Relaxed structures from a DFT study of La on Ge's site in GeSe2 (I-42d)

They can include metastable forms and reference structures, such as a clean host or a free molecule. Learned potentials proposed many of the starting structures, and made any amorphous part.

A periodic cell (Ge15LaSe32, charge -1), relaxed in r2SCAN+rVV10:
48
Lattice="-11.5864 0 0 0 -11.5864 0 -5.7932 -5.7932 9.6418" pbc="T T T"
Ge -5.792 -0.035 -0.001
La -10.804 -0.51 0.678
Se -9.847 -9.462 1.131
Se -7.235 -7.213 1.092
Se -4.394 -4.301 1.146
Se -4.383 -10.135 1.179
Se -1.419 -7.061 1.222
Se -10.287 -4.216 1.249
Se -7.228 -1.456 1.27
Se -1.722 -1.693 1.407
Ge -5.809 -8.634 2.349
Ge -11.43 -8.417 2.399
Ge -5.854 -2.996 2.463
Ge -11.936 -3.091 2.581
Se -12.887 -10.041 3.381
Se -4.274 -7.23 3.482
Se -7.355 -4.43 3.593
Se -10.371 -13.196 3.728
Se -7.22 -9.998 3.665
Se -4.481 -13.161 3.751
Se -10.132 -6.984 3.805
Se -13.126 -4.553 3.953
Ge -2.82 -8.73 4.635
Ge -8.679 -8.518 4.848
Ge -8.687 -2.926 4.859
Ge -3.016 -3.005 4.963
Se -4.276 -10.286 5.67
Se -12.934 -7.319 5.83
Se -7.25 -12.954 5.911
Se -10.127 -10.08 5.936
Se -13.102 -13.117 6.08
Se -7.213 -7.205 6.127
Se -4.4 -4.454 6.201
Se -10.001 -4.293 6.248
Ge -14.492 -11.528 7.14
Ge -8.708 -11.544 7.141
Ge -14.475 -6.067 7.131
Ge -8.486 -5.699 7.485
Se -15.775 -7.72 8.024
Se -15.997 -12.9 8.334
Se -7.29 -10.065 8.326
Se -10.147 -12.985 8.36
Se -13.098 -10.076 8.409
Se -10.128 -7.211 8.42
Se -13.182 -16.125 8.46
Se -6.972 -16.144 8.76
Ge -11.602 -11.54 9.547
Ge -5.837 -11.467 9.561

A periodic cell (Ge15LaSe32, charge +1), relaxed in r2SCAN+rVV10:
48
Lattice="-11.5864 0 0 0 -11.5864 0 -5.7932 -5.7932 9.6418" pbc="T T T"
Ge -0.017 -5.805 0.002
Ge -5.8 -5.798 0.244
Ge -5.77 -11.591 0.283
Se -0.905 -0.793 0.811
Se -10.74 -10.737 0.865
Se -10.122 -4.293 1.1
Se -1.498 -7.271 1.169
Se -7.246 -7.266 1.425
Se -4.335 -4.363 1.433
Se -4.357 -10.144 1.517
Se -7.206 -1.461 1.48
Ge -11.439 -2.591 2.118
Ge -11.769 -8.953 2.212
Ge -5.833 -8.713 2.67
Ge -5.736 -2.88 2.655
Se -10.104 -7.616 3.232
Se -13.04 -3.939 3.209
Se -10.031 -12.923 3.535
Se -13.115 -10.246 3.636
Se -4.393 -12.91 3.858
Se -7.182 -10.255 3.889
Se -4.369 -7.269 3.883
Se -7.176 -4.318 3.9
Ge -14.225 -14.184 4.744
Ge -8.916 -8.957 4.77
Ge -8.864 -14.499 4.85
Ge -14.355 -8.702 4.936
Se -10.525 -4.409 5.639
Se -12.635 -7.258 5.721
Se -3.718 -4.435 5.868
Se -7.765 -7.182 5.963
Se -7.47 -13.037 6.094
Se -12.82 -12.989 6.19
Se -10.347 -10.174 6.173
Se -4.19 -10.176 6.158
Ge -13.897 -5.927 7.212
Ge -9.235 -5.65 7.206
Ge -14.367 -11.613 7.385
Ge -8.834 -11.577 7.362
La -5.79 -5.668 7.473
Se -15.257 -7.344 8.406
Se -7.991 -15.755 8.459
Se -15.915 -13.065 8.49
Se -7.264 -10.144 8.451
Se -12.828 -15.911 8.582
Se -10.265 -7.26 8.601
Se -10.169 -13.029 8.659
Se -13.008 -10.155 8.659

A periodic cell (Ge15LaSe32, atomic moments summing to 0.6 μB), relaxed in r2SCAN+rVV10:
48
Lattice="-11.5864 0 0 0 -11.5864 0 -5.7932 -5.7932 9.6418" pbc="T T T"
La -10.413 -0.576 0.897
Se -4.402 -10.126 1.144
Se -9.908 -9.391 1.14
Se -7.264 -7.195 1.086
Se -1.459 -7.086 1.136
Se -4.373 -4.304 1.16
Se -7.234 -1.492 1.226
Se -10.187 -4.307 1.267
Se -1.437 -1.641 1.403
Ge -5.835 -8.623 2.327
Ge -11.532 -8.406 2.415
Ge -5.832 -2.995 2.464
Ge -11.811 -3.158 2.598
Se -12.969 -10.035 3.413
Se -4.319 -7.216 3.493
Se -4.401 -13.117 3.639
Se -7.246 -10.006 3.625
Se -7.297 -4.423 3.644
Se -10.308 -13.273 3.837
Se -10.257 -7.002 3.86
Se -13.108 -4.576 3.921
Ge -2.894 -8.719 4.665
Ge -8.756 -8.559 4.799
Ge -2.96 -2.957 4.887
Ge -8.604 -14.535 4.963
Se -4.331 -10.232 5.777
Se -10.138 -10.136 5.924
Se -13.076 -13.089 6.049
Se -7.175 -12.972 6.001
Se -13.031 -7.355 5.962
Se -7.25 -7.256 6.04
Se -4.416 -4.366 6.089
Se -9.969 -4.311 6.323
Ge -14.489 -11.536 7.137
Ge -14.574 -5.979 7.099
Ge -8.669 -11.526 7.161
Ge -8.475 -5.787 7.464
Se -16.185 -7.445 7.899
Se -15.977 -12.915 8.331
Se -10.137 -12.958 8.364
Se -13.054 -10.092 8.359
Se -7.27 -10.03 8.355
Se -13.277 -16.127 8.511
Se -10.116 -7.238 8.464
Se -6.785 -16.331 8.685
Ge -11.596 -11.533 9.567
Ge -5.81 -11.465 9.557
Ge -11.602 -5.824 9.618

A periodic cell (Ge15LaSe32, atomic moments summing to 0.7 μB), relaxed in r2SCAN+rVV10:
48
Lattice="-11.5864 0 0 0 -11.5864 0 -5.7932 -5.7932 9.6418" pbc="T T T"
La -0.72 -11.168 0.72
Se -4.39 -4.398 1.038
Se -7.257 -7.29 1.122
Se -1.782 -2.3 1.1
Se -7.246 -1.454 1.127
Se -10.13 -4.503 1.224
Se -4.431 -10.145 1.261
Se -1.336 -7.315 1.297
Se -9.889 -9.837 1.414
Ge -5.775 -2.914 2.266
Ge -5.804 -8.596 2.444
Ge -11.727 -3.259 2.461
Ge -11.299 -8.484 2.616
Se -10.353 -13.129 3.378
Se -4.173 -13.184 3.463
Se -7.249 -4.283 3.51
Se -4.254 -7.194 3.551
Se -12.815 -10.022 3.742
Se -7.17 -9.973 3.783
Se -13.03 -4.664 3.868
Se -10.118 -7.006 3.993
Ge -8.733 -2.79 4.634
Ge -2.953 -8.708 4.832
Ge -14.488 -3.102 4.858
Ge -8.608 -8.524 5.003
Se -7.295 -12.843 5.702
Se -10.179 -4.2 5.837
Se -13.072 -13.107 5.947
Se -4.398 -10.27 5.866
Se -10.095 -10.012 6.133
Se -4.441 -4.378 6.097
Se -13.223 -7.298 6.193
Se -7.186 -7.094 6.221
Ge -14.534 -11.673 7.131
Ge -8.69 -11.588 7.172
Ge -8.671 -5.468 7.165
Ge -14.72 -5.884 7.425
Se -7.386 -15.442 8.154
Se -15.956 -13.15 8.322
Se -7.1 -10.241 8.335
Se -13.099 -15.947 8.355
Se -10.065 -13.076 8.409
Se -13.115 -10.229 8.352
Se -10.028 -7.007 8.414
Se -16.131 -7.093 8.783
Ge -11.631 -11.655 9.524
Ge -11.645 -17.323 9.593
Ge -17.321 -11.725 9.615

A periodic cell (Ge15LaSe32, atomic moments summing to 0.7 μB), relaxed in r2SCAN+rVV10:
48
Lattice="-11.5864 0 0 0 -11.5864 0 -5.7932 -5.7932 9.6418" pbc="T T T"
Ge -5.736 -11.545 0.066
Ge -5.748 -5.871 0.082
Se -10.066 -10.19 0.996
Se -1.371 -7.333 1.246
Se -10.266 -4.344 1.214
Se -4.34 -4.321 1.222
Se -1.73 -1.572 1.202
Se -7.203 -7.33 1.256
Se -4.303 -10.199 1.372
Se -7.218 -1.328 1.351
Ge -11.421 -8.853 2.283
Ge -11.832 -2.9 2.339
Ge -5.769 -8.734 2.516
Ge -5.812 -2.924 2.452
Se -10.277 -13.036 3.43
Se -12.949 -10.221 3.533
Se -10.029 -7.364 3.55
Se -4.272 -7.284 3.64
Se -7.326 -4.332 3.575
Se -13.158 -4.373 3.671
Se -4.465 -13.107 3.829
Se -7.121 -10.166 3.837
Ge -14.278 -8.692 4.736
Ge -8.846 -2.858 4.68
Ge -14.543 -14.54 4.932
Ge -8.669 -8.739 4.898
Se -12.691 -7.227 5.679
Se -10.359 -4.36 5.694
Se -7.382 -13.013 5.873
Se -13.06 -13.07 6.067
Se -10.176 -10.117 6.099
Se -4.182 -9.961 6.142
Se -7.37 -7.053 6.065
Se -4.21 -4.607 6.197
Ge -14.062 -5.964 7.136
Ge -8.938 -5.551 7.148
Ge -8.754 -11.648 7.225
Ge -14.449 -11.588 7.3
Se -12.911 -15.922 8.415
Se -7.726 -15.612 8.367
Se -15.92 -13.059 8.412
Se -7.263 -10.235 8.415
Se -10.209 -7.17 8.378
Se -10.094 -13.101 8.53
Se -12.965 -10.211 8.533
Se -14.985 -7.627 8.508
La -5.885 -6.105 8.91
Ge -5.811 -11.655 9.637

A periodic cell (Ge15LaSe32, charge -1), relaxed in r2SCAN+rVV10:
48
Lattice="-11.5864 0 0 0 -11.5864 0 -5.7932 -5.7932 9.6418" pbc="T T T"
Ge -5.775 -5.808 0.014
Ge -5.732 -11.55 0.083
Se -9.977 -10.021 1.09
Se -7.208 -7.269 1.216
Se -10.288 -4.345 1.237
Se -4.331 -4.32 1.178
Se -1.802 -1.678 1.248
Se -1.371 -7.269 1.259
Se -7.145 -1.392 1.337
Se -4.325 -10.141 1.357
Ge -11.384 -8.719 2.341
Ge -11.858 -2.944 2.393
Ge -5.777 -8.659 2.489
Ge -5.756 -2.929 2.465
Se -10.286 -13.03 3.387
Se -12.9 -10.158 3.5
Se -7.322 -4.333 3.542
Se -10.046 -7.211 3.638
Se -4.252 -7.25 3.622
Se -13.134 -4.44 3.743
Se -7.162 -10.059 3.812
Se -4.443 -13.143 3.874
Ge -8.815 -2.827 4.634
Ge -14.332 -8.734 4.735
Ge -8.656 -8.61 4.929
Ge -14.53 -3 4.984
Se -10.325 -4.267 5.731
Se -7.376 -12.926 5.794
Se -12.792 -7.288 5.789
Se -4.223 -10.19 5.897
Se -13.035 -13.129 6.121
Se -10.154 -10.024 6.116
Se -7.315 -6.979 6.111
Se -4.246 -4.602 6.221
Ge -14.446 -11.58 7.237
Ge -8.75 -11.607 7.188
Ge -14.205 -6.046 7.237
Ge -8.881 -5.46 7.164
Se -12.929 -15.991 8.409
Se -7.701 -15.478 8.356
Se -15.915 -13.031 8.396
Se -7.234 -10.214 8.361
Se -10.123 -7.103 8.386
Se -10.105 -13.053 8.487
Se -13.031 -10.15 8.494
Se -15.284 -7.635 8.485
La -5.902 -5.967 9.138
Ge -5.807 -11.629 9.611

A periodic cell (Ge15LaSe32, charge -1), relaxed in r2SCAN+rVV10:
48
Lattice="-11.5864 0 0 0 -11.5864 0 -5.7932 -5.7932 9.6418" pbc="T T T"
Ge -5.809 -11.569 0.042
La -11.626 -11.501 0.142
Se -4.352 -4.314 1.13
Se -7.243 -7.26 1.179
Se -10.261 -4.401 1.238
Se -1.839 -1.85 1.213
Se -7.222 -1.457 1.245
Se -4.4 -10.158 1.317
Se -1.324 -7.295 1.251
Se -9.709 -9.758 1.35
Ge -11.879 -3.063 2.395
Ge -5.797 -2.94 2.414
Ge -11.297 -8.558 2.485
Ge -5.801 -8.634 2.466
Se -10.362 -13.089 3.393
Se -12.82 -10.113 3.511
Se -4.226 -7.236 3.548
Se -7.342 -4.351 3.525
Se -4.451 -13.159 3.79
Se -13.143 -4.526 3.779
Se -7.131 -10.005 3.86
Se -10.074 -7.069 3.863
Ge -8.805 -2.835 4.636
Ge -14.381 -8.748 4.707
Ge -2.978 -3.037 4.934
Ge -8.631 -8.559 4.994
Se -7.367 -12.923 5.77
Se -4.259 -10.225 5.842
Se -12.919 -7.322 5.9
Se -10.271 -4.215 5.85
Se -13.056 -13.143 6.036
Se -10.139 -10.034 6.105
Se -7.26 -7.048 6.212
Se -4.343 -4.536 6.188
Ge -14.463 -11.618 7.172
Ge -8.751 -11.623 7.178
Ge -14.404 -6.042 7.248
Ge -8.791 -5.494 7.21
Se -15.955 -13.046 8.324
Se -7.244 -10.229 8.35
Se -13.041 -16.022 8.388
Se -7.575 -15.524 8.369
Se -13.078 -10.181 8.444
Se -10.137 -7.089 8.385
Se -10.142 -13.058 8.457
Se -15.646 -7.543 8.458
Ge -11.594 -11.597 9.63
Ge -5.798 -11.637 9.583

A periodic cell (Ge31LaSe64, charge -1), relaxed in r2SCAN+rVV10:
96
Lattice="0 -11.5864 -9.6418 -11.5864 0 -9.6418 11.5864 0 -9.6418" pbc="T T T"
Se -1.331 -10.125 -25.377
Ge -2.852 -8.764 -24.161
Se -4.331 -10.182 -22.959
Se 1.491 -10.123 -22.872
Se -1.472 -7.287 -22.925
Ge 2.906 -11.579 -21.671
Se -1.466 -4.377 -20.585
Se -7.306 -10.185 -20.549
Se -1.472 -10.168 -20.5
Se -4.367 -7.261 -20.545
Se 1.443 -7.21 -20.502
Se 4.365 -10.185 -20.435
Ge -5.833 -11.525 -19.285
Ge -5.781 -5.821 -19.301
Ge -0.037 -5.788 -19.328
Ge 5.752 -5.769 -19.258
La 0.623 -0.519 -18.731
Se -4.295 -4.378 -18.156
Se 7.272 -10.168 -18.085
Se -4.375 -10.127 -18.056
Se 1.405 -10.117 -18.093
Se -9.846 -9.585 -18.071
Se -7.233 -7.279 -18.12
Se -1.47 -7.223 -18.1
Se 4.346 -7.235 -18.045
Se 1.283 -4.286 -18.035
Se -1.792 -1.826 -17.939
Ge -0.043 -8.679 -16.878
Ge 5.814 -8.712 -16.911
Ge -5.743 -2.985 -16.9
Ge 5.759 -2.857 -16.859
Ge -5.79 -8.661 -16.838
Ge -11.439 -8.556 -16.79
Ge -0.364 -3.144 -16.73
Se -7.232 -4.436 -15.78
Se -1.467 -10.125 -15.661
Se 4.336 -10.113 -15.71
Se 7.282 -7.303 -15.697
Se -4.307 -7.245 -15.65
Se 1.41 -7.242 -15.681
Se 4.255 -4.285 -15.723
Se -4.364 -1.587 -15.578
Se 1.136 -1.558 -15.638
Se -7.173 -10.068 -15.535
Se -10.184 -7.119 -15.37
Se -1.525 -4.609 -15.311
Ge -8.589 -2.936 -14.554
Ge 2.883 -8.683 -14.495
Ge 2.834 -2.839 -14.504
Ge -2.931 -8.736 -14.401
Ge -8.653 -8.617 -14.375
Ge -2.986 -3.031 -14.322
Se -7.079 -1.388 -13.588
Se -10.04 -4.431 -13.406
Se 1.511 -10.163 -13.275
Se 4.334 -7.205 -13.331
Se 7.236 -4.352 -13.319
Se 1.454 -4.296 -13.254
Se 4.305 -1.416 -13.32
Se -4.286 -10.229 -13.192
Se -1.528 -1.535 -13.183
Se -1.49 -7.351 -13.135
Se -7.179 -7.265 -13.106
Se -4.428 -4.412 -13.066
Ge -8.579 -0.133 -12.241
Ge 2.91 -5.766 -12.094
Ge 8.659 -5.823 -12.12
Ge -2.919 -5.871 -11.964
Ge -8.665 -5.773 -12.035
Ge -2.935 -0.024 -12.038
Ge -2.746 -11.557 -11.914
Se -9.867 -1.792 -11.346
Se 1.456 -7.215 -10.929
Se 4.364 -4.361 -10.857
Se 7.239 -1.457 -10.917
Se -1.459 -4.392 -10.834
Se -4.402 -1.42 -10.807
Se 1.451 -1.442 -10.843
Se -4.361 -7.261 -10.715
Se -7.328 -4.303 -10.744
Se -1.265 -10.373 -10.632
Ge 0.023 -5.811 -9.647
Ge 5.849 -0.056 -9.64
Ge -0.01 -0.007 -9.646
Se 1.459 -4.34 -8.476
Se -1.382 -7.182 -8.35
Se -4.398 -4.308 -8.418
Se -1.436 -1.46 -8.438
Se 4.413 -1.487 -8.413
Se -7.268 -1.376 -8.404
Ge 0.006 -2.926 -7.247
Se -1.489 -4.33 -6.059
Se 1.479 -1.51 -6.064
Se -4.385 -1.431 -5.997
Ge -2.889 -2.861 -4.817
Se -1.433 -1.474 -3.598

A periodic cell (Ge31LaSe64, charge +1), relaxed in r2SCAN+rVV10:
96
Lattice="0 -11.5864 -9.6418 -11.5864 0 -9.6418 11.5864 0 -9.6418" pbc="T T T"
Ge -0.194 -8.824 -26.408
Se -1.614 -10.116 -25.049
Ge 2.853 -8.731 -24.113
Ge -2.997 -8.594 -23.898
Se 1.443 -10.126 -22.816
Se -1.456 -7.185 -22.775
Se -4.383 -10.113 -22.718
Ge 2.905 -11.554 -21.597
Ge -2.825 -5.701 -21.542
Se 1.503 -7.164 -20.453
Se -7.211 -10.282 -20.449
Se -1.465 -10.154 -20.393
Se 4.33 -10.059 -20.43
Se -4.279 -7.177 -20.409
Se -1.325 -4.236 -20.412
Ge -0.001 -11.575 -19.192
Ge 5.764 -11.472 -19.189
Ge -5.793 -5.779 -19.244
Ge 0.135 -5.68 -19.221
Se -7.263 -7.288 -18.164
Se -4.319 -4.276 -18.165
Se -4.361 -10.184 -18.031
Se 1.455 -10.113 -18.015
Se 4.347 -7.179 -18.032
Se -1.338 -7.111 -18.033
Se 1.576 -4.204 -18.025
Se -10.698 -10.764 -17.88
Se 7.2 -10.044 -17.945
Se -0.886 -0.798 -17.889
Ge -5.866 -8.735 -16.922
Ge 0.028 -8.638 -16.839
Ge 5.772 -8.584 -16.77
Ge 5.818 -2.978 -16.769
Ge 0.192 -2.74 -16.772
Se -7.395 -10.17 -15.791
Se -10.196 -7.382 -15.786
Se -4.43 -7.204 -15.832
Se -7.159 -4.369 -15.836
Se -1.391 -4.183 -15.79
Se -4.195 -1.395 -15.79
Se -1.475 -10.045 -15.687
Se 4.335 -10.067 -15.62
Se 1.416 -7.226 -15.517
Se 7.183 -7.157 -15.501
Se 4.406 -4.407 -15.503
Se 1.614 -1.452 -15.407
Ge -2.997 -8.596 -14.572
Ge -8.592 -2.977 -14.576
Ge -2.853 -2.836 -14.474
Ge 2.921 -8.647 -14.392
Ge 8.67 -2.906 -14.388
Ge 3.001 -2.972 -14.256
Se -4.601 -10.05 -13.604
Se -6.984 -1.523 -13.613
Se -1.55 -7.112 -13.424
Se -10.04 -4.456 -13.424
Se 1.669 -10.426 -13.322
Se -7.237 -7.288 -13.32
Se -4.345 -4.274 -13.323
Se -1.443 -1.442 -13.178
Se 4.31 -7.298 -13.058
Se 1.456 -4.378 -13.132
Se 7.28 -4.258 -13.056
Se 4.384 -1.451 -13.076
Ge -3.25 -11.26 -12.114
Ge -8.619 -5.798 -12.092
Ge -2.971 -5.769 -12.093
Ge -8.333 -0.306 -12.128
Ge -2.906 -0.014 -11.959
Ge 2.824 -5.864 -11.899
La 0.011 -11.553 -11.104
Se -4.375 -7.231 -10.863
Se -7.222 -4.33 -10.86
Se -9.482 -1.856 -10.853
Se -2.113 -9.702 -10.84
Se 1.324 -7.333 -10.769
Se -1.504 -4.406 -10.812
Se 4.273 -4.385 -10.762
Se -4.331 -1.509 -10.794
Se 7.209 -1.284 -10.799
Se 1.462 -1.413 -10.748
Ge -5.795 -5.78 -9.653
Ge -0.135 -5.889 -9.578
Ge -5.765 -0.095 -9.555
Se -1.578 -7.355 -8.374
Se 1.338 -4.454 -8.398
Se -4.346 -4.383 -8.392
Se -1.456 -1.45 -8.37
Se 4.361 -1.383 -8.38
Se -7.2 -1.522 -8.308
Ge 5.866 -2.835 -7.277
Ge -0.029 -2.931 -7.199
Se -4.338 -1.491 -5.971
Se 1.473 -1.524 -6.048
Se -1.422 -4.335 -5.874
Se -1.661 -1.141 -3.655

A periodic cell (Ge31LaSe64, atomic moments summing to 0.6 μB), relaxed in r2SCAN+rVV10:
96
Lattice="0 -11.5864 -9.6418 -11.5864 0 -9.6418 11.5864 0 -9.6418" pbc="T T T"
Se -1.373 -10.108 -25.284
Ge -2.863 -8.703 -24.1
Ge 2.907 -8.629 -23.998
Se -4.351 -10.133 -22.921
Se -1.478 -7.241 -22.854
Se 1.495 -10.119 -22.801
Ge -2.955 -11.568 -21.657
Ge 2.924 -11.585 -21.624
Se -7.469 -10.168 -20.487
Se -1.486 -10.146 -20.462
Se -4.36 -7.238 -20.47
Se 1.42 -7.155 -20.461
Se -1.508 -4.302 -20.541
Se 4.43 -10.188 -20.444
Ge -0.016 -11.577 -19.265
Ge -5.893 -11.497 -19.31
Ge -0.043 -5.7 -19.311
Ge -5.789 -5.814 -19.231
La 1.036 -0.733 -18.573
Se 7.368 -10.183 -18.106
Se -4.423 -10.136 -18.061
Se 1.417 -10.088 -18.102
Se -7.244 -7.273 -18.052
Se 4.401 -7.257 -18.085
Se -1.453 -7.149 -18.075
Se -4.302 -4.375 -18.074
Se -9.875 -9.633 -18.009
Se 1.311 -4.198 -18.022
Se -1.59 -1.633 -17.874
Ge 5.913 -8.697 -16.957
Ge -0.009 -8.626 -16.894
Ge -5.75 -2.95 -16.869
Ge 5.67 -2.902 -16.885
Ge -5.8 -8.668 -16.792
Ge -11.482 -8.589 -16.75
Ge -0.328 -3.099 -16.647
Se 4.394 -10.061 -15.769
Se 1.46 -7.147 -15.762
Se -1.445 -10.096 -15.705
Se 7.302 -7.261 -15.696
Se -7.232 -4.401 -15.725
Se 4.213 -4.331 -15.708
Se -4.299 -7.261 -15.614
Se -4.354 -1.545 -15.574
Se -7.163 -10.077 -15.475
Se 1.179 -1.563 -15.497
Se -10.2 -7.128 -15.362
Se -1.539 -4.578 -15.31
Ge 2.986 -8.555 -14.601
Ge 8.571 -2.95 -14.545
Ge -2.877 -8.731 -14.393
Ge 2.872 -2.871 -14.409
Ge -2.986 -2.989 -14.305
Se 1.544 -10.008 -13.451
Se -7.142 -1.402 -13.484
Se 4.398 -7.142 -13.327
Se 7.164 -4.393 -13.3
Se -10.082 -4.314 -13.294
Se 1.468 -4.319 -13.184
Se 4.34 -1.43 -13.249
Se -4.203 -10.213 -13.121
Se -1.445 -7.345 -13.128
Se -7.217 -7.225 -13.134
Se -4.411 -4.416 -13.084
Se -1.543 -1.51 -13.133
Ge 8.636 -5.789 -12.066
Ge -2.893 -5.861 -11.977
Ge -8.689 -5.755 -12.029
Ge 2.93 -5.789 -12.04
Se -10.412 -1.421 -11.724
Se 1.48 -7.258 -10.896
Se 7.339 -1.484 -10.872
Se -0.905 -10.642 -10.81
Se -4.368 -7.249 -10.768
Se -1.445 -4.406 -10.806
Se 4.347 -4.363 -10.779
Se -7.318 -4.298 -10.775
Se -4.467 -1.385 -10.835
Se 1.454 -1.434 -10.798
Ge -5.822 -5.759 -9.651
Ge 0.025 -5.858 -9.633
Ge 5.917 -0.051 -9.647
Se -4.425 -4.27 -8.455
Se -1.4 -7.275 -8.403
Se 1.434 -4.376 -8.439
Se 4.444 -1.453 -8.424
Se -7.33 -1.365 -8.432
Se -1.456 -1.449 -8.436
Ge -0.034 -2.941 -7.258
Se -1.537 -4.373 -6.11
Se -4.474 -1.468 -6.055
Se 1.463 -1.503 -6.11
Ge 2.954 -2.908 -4.915
Se -1.507 -1.537 -3.804
Ge 2.921 -0.005 -2.706
Ge -2.672 -0.06 -2.334

A periodic cell (Ge15LaSe32, charge -1), relaxed in r2SCAN+rVV10:
48
Lattice="-11.5864 0 0 0 -11.5864 0 -5.7932 -5.7932 9.6418" pbc="T T T"
Ge -5.785 -11.576 0.042
La -11.581 -11.542 0.014
Se -4.338 -4.314 1.147
Se -7.235 -7.26 1.177
Se -1.828 -1.791 1.223
Se -4.383 -10.155 1.313
Se -9.732 -9.774 1.299
Se -1.331 -7.278 1.256
Se -10.27 -4.374 1.25
Se -7.198 -1.448 1.262
Ge -11.879 -3.019 2.405
Ge -5.783 -2.939 2.429
Ge -11.307 -8.578 2.457
Ge -5.798 -8.644 2.459
Se -10.341 -13.065 3.402
Se -12.831 -10.122 3.487
Se -4.23 -7.243 3.547
Se -7.336 -4.344 3.532
Se -4.448 -13.152 3.814
Se -7.138 -10.019 3.842
Se -10.06 -7.087 3.821
Se -13.141 -4.495 3.78
Ge -8.801 -2.829 4.642
Ge -14.366 -8.748 4.693
Ge -8.629 -8.567 4.977
Ge -14.559 -3.023 4.961
Se -7.358 -12.923 5.783
Se -4.244 -10.22 5.836
Se -12.885 -7.314 5.849
Se -10.276 -4.224 5.831
Se -13.047 -13.139 6.068
Se -10.136 -10.03 6.101
Se -7.258 -7.038 6.189
Se -4.327 -4.552 6.203
Ge -14.45 -11.593 7.185
Ge -8.743 -11.612 7.179
Ge -14.36 -6.06 7.226
Ge -8.795 -5.494 7.196
Se -15.944 -13.017 8.339
Se -13.021 -16.035 8.385
Se -7.592 -15.523 8.369
Se -7.239 -10.214 8.351
Se -15.557 -7.598 8.435
Se -10.13 -7.099 8.37
Se -10.129 -13.048 8.461
Se -13.059 -10.16 8.457
Ge -11.582 -11.591 9.637
Ge -5.8 -11.618 9.596

A periodic cell (Ge31LaSe64, charge -1), relaxed in r2SCAN+rVV10:
96
Lattice="0 -11.5864 -9.6418 -11.5864 0 -9.6418 11.5864 0 -9.6418" pbc="T T T"
La -0.011 -11.571 -28.858
Se -1.29 -10.081 -25.428
Ge -2.847 -8.761 -24.19
Se -4.303 -10.181 -22.973
Se -1.454 -7.293 -22.952
Se 1.481 -10.074 -22.914
Ge 2.885 -11.536 -21.705
Se -7.172 -10.193 -20.572
Se -4.376 -7.244 -20.559
Se -1.437 -4.404 -20.567
Se -1.457 -10.154 -20.513
Se 1.468 -7.223 -20.522
Se 4.306 -10.12 -20.444
Ge -5.76 -11.562 -19.271
Ge -0.005 -11.576 -19.291
Ge 5.753 -11.583 -19.269
Ge -0.006 -5.822 -19.312
Ge 5.79 -5.774 -19.222
Se -7.266 -7.246 -18.203
Se -4.334 -4.309 -18.208
Se -4.355 -10.095 -18.058
Se 1.415 -10.122 -18.073
Se -1.466 -7.268 -18.134
Se 7.172 -10.146 -18.023
Se -9.826 -9.692 -18.019
Se 4.328 -7.205 -18.019
Se 1.358 -4.408 -18.01
Se -1.768 -1.878 -18.021
Ge -0.046 -8.688 -16.874
Ge -5.821 -8.619 -16.918
Ge -5.776 -2.94 -16.915
Ge 5.737 -8.691 -16.832
Ge -11.383 -8.511 -16.823
Ge -0.208 -3.054 -16.823
Se -4.35 -7.154 -15.782
Se -7.248 -4.404 -15.779
Se 1.282 -1.481 -15.785
Se -1.505 -10.095 -15.664
Se 7.257 -7.291 -15.671
Se 4.325 -4.268 -15.671
Se 4.284 -10.127 -15.634
Se -7.222 -10.017 -15.622
Se 1.387 -7.276 -15.619
Se -4.374 -1.542 -15.621
Se -10.153 -7.054 -15.412
Se -1.444 -4.508 -15.415
Ge -3.002 -8.641 -14.521
Ge -8.593 -2.916 -14.516
Ge 2.839 -2.802 -14.549
Ge 2.813 -8.729 -14.402
Ge -8.649 -8.57 -14.405
Ge -2.944 -2.989 -14.407
Se -4.509 -10.138 -13.492
Se -7.089 -1.415 -13.491
Se -1.558 -7.22 -13.295
Se 4.279 -7.237 -13.285
Se -10.039 -4.336 -13.29
Se 1.444 -4.268 -13.311
Se 7.295 -4.32 -13.278
Se -1.486 -1.485 -13.276
Se 4.291 -1.377 -13.333
Se 1.484 -10.26 -13.157
Se -7.17 -7.221 -13.14
Se -4.425 -4.334 -13.139
Ge -3.048 -11.384 -12.097
Ge 8.694 -5.84 -12.113
Ge 2.879 -5.725 -12.113
Ge -8.55 -0.169 -12.096
Ge -2.893 -0.025 -12.067
Ge -8.64 -5.751 -12.008
Ge -2.957 -5.809 -12.01
Se -1.85 -9.843 -10.898
Se 1.422 -7.16 -10.927
Se -1.481 -4.339 -10.875
Se 4.357 -4.316 -10.915
Se -9.746 -1.706 -10.891
Se 1.444 -1.409 -10.874
Se 7.166 -1.361 -10.93
Se -4.315 -1.439 -10.805
Se -4.333 -7.245 -10.723
Se -7.267 -4.309 -10.723
Ge 5.786 -5.778 -9.708
Ge -0.004 -5.739 -9.668
Se 1.456 -4.291 -8.49
Se -1.365 -7.155 -8.365
Se -4.333 -4.344 -8.378
Se 4.346 -1.461 -8.413
Se -7.18 -1.41 -8.381
Se -1.427 -1.437 -8.425
Ge -5.744 -2.862 -7.187
Ge 0.034 -2.874 -7.229
Se -1.404 -4.282 -5.975
Se 1.49 -1.466 -6.016
Se -4.293 -1.428 -5.984
Ge -2.824 -2.828 -4.753
Se -1.495 -1.294 -3.512
